Computed properties of Ir2PdNi3Si3 (Amm2)

Ir2PdNi3Si3 was built from PdNiSi (P-62m) by replacing 66.7% of the Pd by Ir in an ordered pattern.

The geometry is from r2SCAN (VASP, 450 eV cutoff) under symmetry constraints. Values from PBEsol (VASP) and the machine-learned potential PET-OMat-S follow a separate relaxation.

Computing times, on virtual CPUs of a shared Intel Xeon server
Method | k-points | One run
r2SCAN (VASP) | 7×7×10 | 4.2 min on 4 CPUs
PBEsol (VASP) | 7×7×10 | 3 min on 1 CPU
r2SCAN+rVV10 (VASP) | 7×7×10 | 5.1 min on 4 CPUs
PET-OMat-S | n/a | under 1 s on 1 CPU
One run is the wall time to compute the 9-atom cell from scratch, at fixed geometry with those k-points, plus any analysis of its bands, orbitals and charges, which differs between methods.

The properties listed below are for a state with no moment on Ni. The density of states is a broadened average over interpolated bands, and can be 20% or more from the value at the Fermi level itself.

The crystal is orthorhombic (Amm2). Its primitive cell in POSCAR format:
Ir2PdNi3Si3
1.0
5.7576 0 0
-2.8788 5.2949 0
0 0 3.6281
Si Ni Ir Pd
3 3 2 1
Direct
0.6686 0.3458 0
0.3228 0.6542 0
0.0074 0 0.5
0.7512 0.7554 0
0.2575 0 0
0.9959 0.2446 0
0.4039 0.4027 0.5
0.0013 0.5973 0.5
0.5914 0 0.5

At 0 K, PET-OMat-S finds no imaginary vibration in a supercell of 72 atoms. Its r2SCAN energy of mixing from PdNiSi and IrNiSi in the P-62m structure is −7 meV/atom.

Property | Method and value
Formation energy (eV/atom) | r2SCAN gives −0.563, PBEsol gives −0.614, PET-OMat-S gives −0.563
Volume per atom (Å³) | r2SCAN gives 12.29, PBEsol gives 12.18, PET-OMat-S gives 12.53
Bulk modulus (GPa) | PET-OMat-S gives 212
Density of states within 0.4 eV of E_F (states/eV per atom) | r2SCAN gives 0.45, PBEsol gives 0.47

It has no band gap in r2SCAN, and the states at the Fermi level are mainly Ir d and Ni d.